Crystal record: HfZr2N3 (P-3m1)

HfZr2N3 was built from TiNb2N3 (P-3m1; itself made from NbN by substitution) by replacing Ti by Hf, then replacing Nb by Ru, then replacing Ru by Zr.

PBEsol: plane-wave DFT (GPAW), gave the structure
MACE-MPA-0: machine-learned potential, relaxed for itself

Computing times, on virtual CPUs of a shared server
Method | k-points | One run
PBEsol (GPAW) | 14×14×6 | 3.8 min on 4 CPUs
MACE-MPA-0 | n/a | under 1 s on 1 CPU
One run is the wall time to compute the 6-atom cell from scratch, at fixed geometry with those k-points, plus any analysis of its bands, orbitals and charges, which differs between methods.

The density of states is a broadened average over interpolated bands, and can be 20% or more from the value at the Fermi level itself.

The crystal is trigonal (P-3m1). Its primitive cell in fractional coordinates:
a, b, c = 3.203, 3.203, 7.859 Å; α, β, γ = 90°, 90°, 120°
N 0.3333 0.6667 0.8381
N 0 0 0.5
N 0.6667 0.3333 0.1619
Hf 0 0 0
Zr 0.6667 0.3333 0.6658
Zr 0.3333 0.6667 0.3342

Property | Method and value
Formation energy (eV/atom) | PBEsol gives −1.945, MACE-MPA-0 gives −1.776
Volume per atom (Å³) | PBEsol gives 11.64, MACE-MPA-0 gives 12.05
Bulk modulus (GPa) | MACE-MPA-0 gives 258
Density of states at E_F (states/eV per atom) | PBEsol gives 0.31

It has no band gap in PBEsol, and the states at the Fermi level are mainly Zr d and Hf d.

At 0 K, MACE-MPA-0 finds no imaginary vibration in a supercell of 24 atoms.